Relaxed structures: YBiV2O8

Biaxial strain was applied to YBiV2O8 in the (110) plane. Positive strain is tensile. The atoms and the rest of the lattice relaxed, so that the only stress is the imposed one.

YBiV2O8 (I-4m2), -3% biaxial strain in the (110) plane, relaxed in PBEsol (VASP):
{"group": "F222", "cell": {"a": 6.138, "b": 9.89, "c": 10.632}, "sites": [["Bi", "4c", 0.25, 0.25, 0.25], ["O", "16k", 0.0797, 0.1536, 0.6596], ["O", "16k", 0.1786, 0.0935, 0.0866], ["V", "4a", 0, 0, 0], ["V", "4d", 0.25, 0.25, 0.75], ["Y", "4b", 0, 0, 0.5]]}

YBiV2O8 (I-4m2), -1.5% biaxial strain in the (110) plane, relaxed in PBEsol (VASP):
{"group": "F222", "cell": {"a": 6.233, "b": 10.043, "c": 10.414}, "sites": [["Bi", "4c", 0.25, 0.25, 0.25], ["O", "16k", 0.0801, 0.1554, 0.6583], ["O", "16k", 0.1778, 0.0915, 0.0882], ["V", "4a", 0, 0, 0], ["V", "4d", 0.25, 0.25, 0.75], ["Y", "4b", 0, 0, 0.5]]}

YBiV2O8 (I-4m2), +1.5% biaxial strain in the (110) plane, relaxed in PBEsol (VASP):
{"group": "F222", "cell": {"a": 6.423, "b": 9.978, "c": 10.349}, "sites": [["Bi", "4d", 0.25, 0.25, 0.75], ["O", "16k", 0.0816, 0.1556, 0.3418], ["O", "16k", 0.1756, 0.0915, 0.9117], ["V", "4a", 0, 0, 0], ["V", "4c", 0.25, 0.25, 0.25], ["Y", "4b", 0, 0, 0.5]]}

YBiV2O8 (I-4m2), +3% biaxial strain in the (110) plane, relaxed in PBEsol (VASP):
{"group": "F222", "cell": {"a": 6.518, "b": 9.763, "c": 10.502}, "sites": [["Bi", "4d", 0.25, 0.25, 0.75], ["O", "16k", 0.0827, 0.1542, 0.3407], ["O", "16k", 0.1741, 0.0931, 0.9129], ["V", "4a", 0, 0, 0], ["V", "4c", 0.25, 0.25, 0.25], ["Y", "4b", 0, 0, 0.5]]}

YBiV2O8 (I-4m2), +3% biaxial strain in the (110) plane, other dimensions held, relaxed in PBEsol (VASP):
{"group": "F222", "cell": {"a": 6.518, "b": 10.196, "c": 10.502}, "sites": [["Bi", "4d", 0.25, 0.25, 0.75], ["O", "16k", 0.0825, 0.1571, 0.3409], ["O", "16k", 0.1744, 0.0899, 0.9123], ["V", "4a", 0, 0, 0], ["V", "4c", 0.25, 0.25, 0.25], ["Y", "4b", 0, 0, 0.5]]}
